Relaxed structures: MgIn2S4

In MgIn2S4, one S atom in 16 was replaced by As, Se or Sb. All runs used one cell of 28 atoms, in which the atoms and the lattice relaxed.

As substituting for S in MgIn2S4 (I41/amd), 1 in 16, spin-polarized, relaxed in PBEsol (VASP):
28
Lattice="5.3408 0 5.3408 5.3956 -0.0257 -5.3956 -0.0253 10.9153 0.0253" pbc="T T T"
Mg 5.356 5.413 -5.356
S 4.119 1.268 -4.119
S 6.605 9.654 -4.123
S 6.781 3.947 -3.989
S 3.952 6.922 -3.952
In 4.005 9.592 -4.005
Mg 2.704 2.692 -2.704
Mg 7.949 8.308 -2.608
S 6.798 1.402 -1.457
S 9.33 3.947 -1.44
In 6.721 4.02 -1.38
In 4.048 6.775 -1.375
S 1.391 6.886 -1.391
S 3.943 9.443 -1.412
S 1.287 1.251 -1.287
S 4.122 4.139 -1.328
S 6.657 6.681 -1.316
In 1.336 9.538 -1.336
S 9.464 9.654 -1.265
Mg 5.355 0.008 -0.015
S 6.669 4.139 1.219
In 1.329 1.377 1.324
In 4.032 4.083 1.309
As 4.012 6.747 1.329
In 6.716 6.775 1.292
S 3.944 1.469 1.397
S 6.753 9.443 1.398
In 4.017 1.377 4.011

Se substituting for S in MgIn2S4 (I41/amd), 1 in 16, relaxed in PBEsol (VASP):
28
Lattice="5.397 0 5.397 5.399 -0.0026 -5.399 -0.0026 10.7784 0.0026" pbc="T T T"
S 4.127 1.281 -4.127
In 6.738 1.349 -4.054
S 6.651 9.524 -4.14
S 3.986 6.819 -3.986
In 4.044 9.454 -4.044
Mg 2.699 2.689 -2.699
Mg 8.001 8.18 -2.604
S 6.832 1.409 -1.435
In 6.753 4.021 -1.356
In 4.05 6.725 -1.382
S 1.438 6.813 -1.438
In 1.362 9.429 -1.362
S 3.976 9.354 -1.44
S 1.273 1.263 -1.273
In 9.451 1.349 -1.341
S 4.138 4.104 -1.28
S 6.659 6.64 -1.262
S 9.537 9.524 -1.254
Mg 0.011 5.378 -0.011
Mg 5.396 10.775 0.001
In 4.057 3.993 1.34
S 6.677 4.104 1.259
Se 4.082 6.692 1.315
In 6.779 6.725 1.347
S 3.964 1.402 1.433
S 1.43 3.949 1.425
S 6.837 9.354 1.421
S 3.972 3.949 3.967

Sb substituting for S in MgIn2S4 (I41/amd), 1 in 16, spin-polarized, relaxed in PBEsol (VASP):
28
Lattice="5.3596 0 5.3596 5.4172 -0.028 -5.4172 -0.0275 10.9729 0.0275" pbc="T T T"
Mg 5.389 5.421 -5.389
S 6.612 9.729 -4.162
S 4.134 1.29 -4.134
S 6.8 3.938 -4.008
S 3.996 6.971 -3.996
In 4.016 9.684 -4.016
Mg 2.717 2.701 -2.717
Mg 7.801 8.528 -2.442
S 6.833 1.375 -1.473
S 9.368 3.938 -1.441
In 6.755 3.991 -1.395
In 4.081 6.781 -1.437
S 1.41 6.915 -1.41
S 3.976 9.49 -1.434
In 1.366 9.578 -1.366
S 1.301 1.241 -1.301
S 4.155 4.138 -1.348
S 6.685 6.686 -1.325
S 9.521 9.729 -1.253
Mg 5.369 0.01 -0.01
S 6.707 4.138 1.204
In 1.323 1.386 1.316
In 4.058 4.053 1.302
In 6.797 6.781 1.279
S 3.952 1.46 1.408
Sb 3.94 6.86 1.42
S 6.793 9.49 1.384
In 4.043 1.386 4.036
